Relaxed structures: CuInS2

In CuInS2, one In atom in 8 was replaced by B, Zr or Tl. All runs used one cell of 32 atoms, in which the atoms and the lattice relaxed.

B substituting for In in CuInS2 (I-42d), 1 in 8, relaxed in r2SCAN:
{"group": "I-4", "cell": {"a": 7.705, "c": 21.82}, "sites": [["B", "2a", 0, 0, 0], ["Cu", "4e", 0, 0, 0.2601], ["Cu", "4f", 0, 0.5, 0.0004], ["Cu", "8g", 0.2342, 0.2387, 0.88], ["In", "2b", 0, 0, 0.5], ["In", "2c", 0, 0.5, 0.25], ["In", "2d", 0, 0.5, 0.75], ["In", "8g", 0.2359, 0.2389, 0.1205], ["S", "8g", 0.0129, 0.7533, 0.6799], ["S", "8g", 0.0134, 0.2171, 0.9508], ["S", "8g", 0.0155, 0.2651, 0.4371], ["S", "8g", 0.0167, 0.7726, 0.1906]]}

B substituting for In in CuInS2 (I-42d), 1 in 8, relaxed in PBEsol:
{"group": "I-4", "cell": {"a": 7.635, "c": 21.702}, "sites": [["B", "2a", 0, 0, 0], ["Cu", "4e", 0, 0, 0.2604], ["Cu", "4f", 0, 0.5, 0.5001], ["Cu", "8g", 0.2332, 0.2372, 0.8801], ["In", "2b", 0, 0, 0.5], ["In", "2c", 0, 0.5, 0.25], ["In", "2d", 0, 0.5, 0.75], ["In", "8g", 0.2367, 0.2392, 0.1208], ["S", "8g", 0.0147, 0.219, 0.9511], ["S", "8g", 0.0164, 0.7552, 0.6797], ["S", "8g", 0.018, 0.2673, 0.437], ["S", "8g", 0.0182, 0.7753, 0.1908]]}

B substituting for In in CuInS2 (I-42d), 1 in 8, relaxed in r2SCAN+D3(BJ)-ATM:
{"group": "I-4", "cell": {"a": 7.669, "c": 21.757}, "sites": [["B", "2a", 0, 0, 0], ["Cu", "4e", 0, 0, 0.2604], ["Cu", "4f", 0, 0.5, 0.5003], ["Cu", "8g", 0.2338, 0.2387, 0.8801], ["In", "2b", 0, 0, 0.5], ["In", "2c", 0, 0.5, 0.25], ["In", "2d", 0, 0.5, 0.75], ["In", "8g", 0.2357, 0.2389, 0.1206], ["S", "8g", 0.0132, 0.7534, 0.6797], ["S", "8g", 0.0135, 0.2176, 0.9508], ["S", "8g", 0.0158, 0.2657, 0.4371], ["S", "8g", 0.0171, 0.7732, 0.1907]]}

Zr substituting for In in CuInS2 (I-42d), 1 in 8, spin-polarized, relaxed in r2SCAN:
{"group": "I-4", "cell": {"a": 7.789, "c": 22.443}, "sites": [["Cu", "4e", 0, 0, 0.2489], ["Cu", "4f", 0, 0.5, 0.5008], ["Cu", "8g", 0.247, 0.7514, 0.1247], ["In", "2b", 0, 0, 0.5], ["In", "2c", 0, 0.5, 0.25], ["In", "2d", 0, 0.5, 0.75], ["In", "8g", 0.2442, 0.2469, 0.626], ["S", "8g", 0.0115, 0.7633, 0.1872], ["S", "8g", 0.0117, 0.2619, 0.9371], ["S", "8g", 0.0152, 0.2643, 0.4378], ["S", "8g", 0.0199, 0.7654, 0.6883], ["Zr", "2a", 0, 0, 0]]}

Zr substituting for In in CuInS2 (I-42d), 1 in 8, spin-polarized, relaxed in PBEsol:
{"group": "I-4", "cell": {"a": 7.739, "c": 22.231}, "sites": [["Cu", "4e", 0, 0, 0.2501], ["Cu", "4f", 0, 0.5, 0.5004], ["Cu", "8g", 0.2453, 0.7518, 0.1242], ["In", "2b", 0, 0, 0.5], ["In", "2c", 0, 0.5, 0.25], ["In", "2d", 0, 0.5, 0.75], ["In", "8g", 0.2449, 0.2472, 0.6263], ["S", "8g", 0.0139, 0.2625, 0.9382], ["S", "8g", 0.0143, 0.7666, 0.1876], ["S", "8g", 0.017, 0.2666, 0.4378], ["S", "8g", 0.0236, 0.7666, 0.6877], ["Zr", "2a", 0, 0, 0]]}

Zr substituting for In in CuInS2 (I-42d), 1 in 8, spin-polarized, relaxed in r2SCAN+D3(BJ)-ATM:
{"group": "I-4", "cell": {"a": 7.756, "c": 22.367}, "sites": [["Cu", "4e", 0, 0, 0.2489], ["Cu", "4f", 0, 0.5, 0.5008], ["Cu", "8g", 0.2468, 0.7515, 0.1247], ["In", "2b", 0, 0, 0.5], ["In", "2c", 0, 0.5, 0.25], ["In", "2d", 0, 0.5, 0.75], ["In", "8g", 0.2439, 0.2468, 0.626], ["S", "8g", 0.0116, 0.7635, 0.1872], ["S", "8g", 0.0119, 0.2624, 0.937], ["S", "8g", 0.0154, 0.2646, 0.4378], ["S", "8g", 0.0204, 0.7657, 0.6884], ["Zr", "2a", 0, 0, 0]]}

Tl substituting for In in CuInS2 (I-42d), 1 in 8, relaxed in r2SCAN:
{"group": "I-4", "cell": {"a": 7.831, "c": 22.285}, "sites": [["Cu", "4e", 0, 0, 0.2483], ["Cu", "4f", 0, 0.5, 0.5011], ["Cu", "8g", 0.2468, 0.7514, 0.6258], ["In", "2b", 0, 0, 0.5], ["In", "2c", 0, 0.5, 0.25], ["In", "2d", 0, 0.5, 0.75], ["In", "8g", 0.2487, 0.2497, 0.6253], ["S", "8g", 0.0133, 0.7661, 0.6888], ["S", "8g", 0.0135, 0.2641, 0.4376], ["S", "8g", 0.0141, 0.7626, 0.187], ["S", "8g", 0.0162, 0.2719, 0.935], ["Tl", "2a", 0, 0, 0]]}

Tl substituting for In in CuInS2 (I-42d), 1 in 8, relaxed in PBEsol:
{"group": "I-4", "cell": {"a": 7.777, "c": 22.109}, "sites": [["Cu", "4e", 0, 0, 0.2484], ["Cu", "4f", 0, 0.5, 0.5006], ["Cu", "8g", 0.2473, 0.7517, 0.6257], ["In", "2b", 0, 0, 0.5], ["In", "2c", 0, 0.5, 0.25], ["In", "2d", 0, 0.5, 0.75], ["In", "8g", 0.2486, 0.2499, 0.6253], ["S", "8g", 0.0157, 0.7683, 0.6887], ["S", "8g", 0.0158, 0.2663, 0.4376], ["S", "8g", 0.0164, 0.765, 0.187], ["S", "8g", 0.0184, 0.2738, 0.9352], ["Tl", "2a", 0, 0, 0]]}

Tl substituting for In in CuInS2 (I-42d), 1 in 8, relaxed in r2SCAN+D3(BJ)-ATM:
{"group": "I-4", "cell": {"a": 7.799, "c": 22.197}, "sites": [["Cu", "4e", 0, 0, 0.2483], ["Cu", "4f", 0, 0.5, 0.5009], ["Cu", "8g", 0.2468, 0.7516, 0.6258], ["In", "2b", 0, 0, 0.5], ["In", "2c", 0, 0.5, 0.25], ["In", "2d", 0, 0.5, 0.75], ["In", "8g", 0.2487, 0.2497, 0.6252], ["S", "8g", 0.0134, 0.7663, 0.6887], ["S", "8g", 0.0138, 0.2644, 0.4376], ["S", "8g", 0.0144, 0.7628, 0.187], ["S", "8g", 0.0165, 0.2719, 0.9351], ["Tl", "2a", 0, 0, 0]]}
